Relaxed structures: CuAgBiO3

In CuAgBiO3, every Bi atom was replaced by P, As or Sb. Each began in the structure of CuAgBiO3, and the atoms and the lattice relaxed within its symmetry.

CuAgPO3 (Pc), relaxed in r2SCAN:
{"group": "Pc", "cell": {"a": 5.25, "b": 7.421, "c": 10.235, "beta": 116.39}, "sites": [["Ag", "2a", 0.5757, 0.4879, 0.7246], ["Ag", "2a", 0.7965, 0.3581, 0.5018], ["Cu", "2a", 0.441, 0.1598, 0.548], ["Cu", "2a", 0.6802, 0.0258, 0.3841], ["O", "2a", 0.0176, 0.2466, 0.1719], ["O", "2a", 0.0462, 0.037, 0.5532], ["O", "2a", 0.18, 0.439, 0.7283], ["O", "2a", 0.2067, 0.3548, 0.4358], ["O", "2a", 0.2875, 0.0177, 0.8286], ["O", "2a", 0.7497, 0.0242, 0.6961], ["P", "2a", 0.0277, 0.0308, 0.1903], ["P", "2a", 0.0304, 0.4164, 0.2766]]}

CuAgPO3 (Pc), relaxed in HSE06:
{"group": "Pc", "cell": {"a": 5.291, "b": 7.995, "c": 10.431, "beta": 117.74}, "sites": [["Ag", "2a", 0.5663, 0.463, 0.2239], ["Ag", "2a", 0.8307, 0.3405, 0.5153], ["Cu", "2a", 0.4448, 0.1558, 0.5465], ["Cu", "2a", 0.6825, 0.018, 0.3796], ["O", "2a", 0.01, 0.22, 0.1733], ["O", "2a", 0.0372, 0.0465, 0.5605], ["O", "2a", 0.1628, 0.4867, 0.7142], ["O", "2a", 0.2213, 0.3375, 0.4299], ["O", "2a", 0.2866, 0.0217, 0.833], ["O", "2a", 0.7478, 0.0307, 0.698], ["P", "2a", 0.0244, 0.0207, 0.1944], ["P", "2a", 0.0249, 0.3825, 0.2706]]}

CuAgAsO3 (Pc), relaxed in r2SCAN:
{"group": "Pc", "cell": {"a": 5.937, "b": 5.983, "c": 9.94, "beta": 119.67}, "sites": [["Ag", "2a", 0.0068, 0.3521, 0.506], ["Ag", "2a", 0.9689, 0.1205, 0.7548], ["As", "2a", 0.4033, 0.2348, 0.1648], ["As", "2a", 0.5743, 0.1432, 0.876], ["Cu", "2a", 0.5316, 0.3011, 0.5399], ["Cu", "2a", 0.972, 0.4028, 0.222], ["O", "2a", 0.127, 0.2925, 0.9924], ["O", "2a", 0.2887, 0.0515, 0.6939], ["O", "2a", 0.3227, 0.3799, 0.2903], ["O", "2a", 0.5106, 0.0115, 0.0132], ["O", "2a", 0.6205, 0.4306, 0.152], ["O", "2a", 0.713, 0.1026, 0.334]]}

CuAgAsO3 (Pc), relaxed in HSE06:
{"group": "Pc", "cell": {"a": 6.045, "b": 6.156, "c": 10.461, "beta": 123.12}, "sites": [["Ag", "2a", 0.0101, 0.3577, 0.5082], ["Ag", "2a", 0.9812, 0.1057, 0.7666], ["As", "2a", 0.396, 0.2559, 0.171], ["As", "2a", 0.5727, 0.1098, 0.874], ["Cu", "2a", 0.5368, 0.3108, 0.5454], ["Cu", "2a", 0.9674, 0.4111, 0.2212], ["O", "2a", 0.1269, 0.2912, 0.9901], ["O", "2a", 0.2783, 0.0207, 0.6938], ["O", "2a", 0.3177, 0.4073, 0.28], ["O", "2a", 0.53, 0.0155, 0.5071], ["O", "2a", 0.6129, 0.4291, 0.1531], ["O", "2a", 0.7092, 0.1216, 0.3287]]}

CuAgSbO3 (Pc), relaxed in r2SCAN:
{"group": "Pc", "cell": {"a": 6.035, "b": 6.015, "c": 10.206, "beta": 119.32}, "sites": [["Ag", "2a", 0.0243, 0.1112, 0.2459], ["Ag", "2a", 0.9962, 0.3442, 0.497], ["Cu", "2a", 0.0253, 0.4173, 0.7745], ["Cu", "2a", 0.4653, 0.2805, 0.4607], ["O", "2a", 0.276, 0.0885, 0.6608], ["O", "2a", 0.3736, 0.4516, 0.8512], ["O", "2a", 0.4962, 0.0353, 0.9819], ["O", "2a", 0.6833, 0.373, 0.703], ["O", "2a", 0.7148, 0.0858, 0.308], ["O", "2a", 0.9111, 0.2947, 0.0167], ["Sb", "2a", 0.3994, 0.2038, 0.1192], ["Sb", "2a", 0.5953, 0.2146, 0.8419]]}

CuAgSbO3 (Pc), held on the lattice of CuAgBiO3, relaxed in PBEsol:
{"group": "Pc", "cell": {"a": 6.147, "b": 5.908, "c": 10.743, "beta": 120.95}, "sites": [["Ag", "2a", 0.0345, 0.109, 0.255], ["Ag", "2a", 0.9882, 0.356, 0.4915], ["Cu", "2a", 0.041, 0.4223, 0.7773], ["Cu", "2a", 0.5201, 0.3899, 0.5179], ["O", "2a", 0.2661, 0.1004, 0.6518], ["O", "2a", 0.3781, 0.478, 0.8335], ["O", "2a", 0.4491, 0.0267, 0.9562], ["O", "2a", 0.7016, 0.0994, 0.2966], ["O", "2a", 0.7082, 0.363, 0.7197], ["O", "2a", 0.9074, 0.275, 0.0183], ["Sb", "2a", 0.3795, 0.1947, 0.101], ["Sb", "2a", 0.5868, 0.2011, 0.8418]]}

CuAgSbO3 (Pc), held on the lattice of CuAgBiO3, relaxed in r2SCAN:
{"group": "Pc", "cell": {"a": 6.191, "b": 5.945, "c": 10.73, "beta": 120.98}, "sites": [["Ag", "2a", 0.035, 0.11, 0.2518], ["Ag", "2a", 0.9727, 0.3554, 0.4927], ["Cu", "2a", 0.043, 0.419, 0.7794], ["Cu", "2a", 0.5294, 0.3984, 0.5218], ["O", "2a", 0.2727, 0.1043, 0.6497], ["O", "2a", 0.3797, 0.4702, 0.8357], ["O", "2a", 0.4504, 0.0245, 0.9538], ["O", "2a", 0.6992, 0.0943, 0.2939], ["O", "2a", 0.7118, 0.3627, 0.7238], ["O", "2a", 0.8954, 0.2725, 0.0178], ["Sb", "2a", 0.3861, 0.1843, 0.0997], ["Sb", "2a", 0.5854, 0.2014, 0.8406]]}

CuAgSbO3 (Pc), held on the lattice of CuAgBiO3, relaxed in HSE06:
{"group": "Pc", "cell": {"a": 6.081, "b": 5.964, "c": 10.771, "beta": 119.73}, "sites": [["Ag", "2a", 0.0226, 0.1045, 0.2414], ["Ag", "2a", 0.9772, 0.3537, 0.4927], ["Cu", "2a", 0.044, 0.4185, 0.7807], ["Cu", "2a", 0.5283, 0.396, 0.5226], ["O", "2a", 0.2731, 0.1046, 0.6544], ["O", "2a", 0.3845, 0.4696, 0.8396], ["O", "2a", 0.4501, 0.032, 0.9557], ["O", "2a", 0.6988, 0.0903, 0.294], ["O", "2a", 0.7085, 0.3624, 0.7226], ["O", "2a", 0.8993, 0.2721, 0.0117], ["Sb", "2a", 0.3879, 0.1805, 0.104], ["Sb", "2a", 0.5863, 0.2041, 0.8411]]}
